Computed properties of Mg4Pd3Cu (Cmcm)

This crystal was modelled from Mg4Pt3Cu (I4/mmm) by replacing Pt by Pd, then rearranging the Cu and Pd atoms into a pattern of space group Cmcm.

How was it computed?
The DFT code relaxed the cell in r2SCAN, with the DFT code's soft PAW datasets, plane waves to 500 eV, Gaussian smearing of 0.1 eV. That geometry also served for the hybrid HSE06. A copy was also relaxed with the machine-learned potential PET-MAD-S 1.6.

Computing times, on virtual CPUs of a shared AMD EPYC server
Method | k-points | One run
r2SCAN | 7×8×8 | 2.5 min on 2 CPUs
r2SCAN+D3(BJ)+SOC | 7×8×8 | 4.9 min on 8 CPUs
HSE06 | 7×8×8 | 2.2 min on 16 CPUs
HSE12s | 7×8×8 | 2.9 min on 16 CPUs
PET-MAD-S 1.6 | n/a | under 1 s on 1 CPU
One run is the wall time to compute the 16-atom cell from scratch, at fixed geometry with those k-points, plus any analysis of its bands, orbitals and charges, which differs between methods.

HSE06 tends to make a metal's bands too wide and its moments too large, so a GGA is often nearer to measurement. The density of states is a broadened average over interpolated bands, and can be 20% or more from the value at the Fermi level itself. The k-mesh alone changes the proportions of a cell here by 1.0%, so axial ratios and single lattice constants are uncertain by about that much. The k-mesh alone can make changes of about 3% in the density of states, so its trend here is hardly resolved.

Where are the atoms?
data_Mg4Pd3Cu
_symmetry_space_group_name_H-M 'Cmcm'
_symmetry_Int_Tables_number 63
_cell_length_a 6.235
_cell_length_b 12.59
_cell_length_c 6.373
_cell_angle_alpha 90
_cell_angle_beta 90
_cell_angle_gamma 90
loop_
_atom_site_label
_atom_site_fract_x
_atom_site_fract_y
_atom_site_fract_z
Mg1 0.2489 0 0
Mg2 0.25 0.25 0
Cu1 0 0.3759 0.25
Pd1 0 0.1266 0.25
Pd2 0 0.1254 0.75
Pd3 0 0.6233 0.25

What does the calculation predict?
Property | Method and value
Formation energy (eV/atom) | r2SCAN gives −0.554, PET-MAD-S 1.6 gives −0.571
Volume per atom (Å³) | r2SCAN gives 15.63, PET-MAD-S 1.6 gives 15.56
Bulk modulus (GPa) | PET-MAD-S 1.6 gives 86
Density of states within 0.4 eV of E_F (states/eV per atom) | r2SCAN gives 0.34, HSE06 gives 0.29

It has no band gap in r2SCAN. It has none in HSE06 or HSE12s either. The force field EAM has no result, as it relaxes the crystal to another structure.

What is known of its stability?
At 0 K, PET-MAD-S 1.6 finds no imaginary vibration in a supercell of 64 atoms.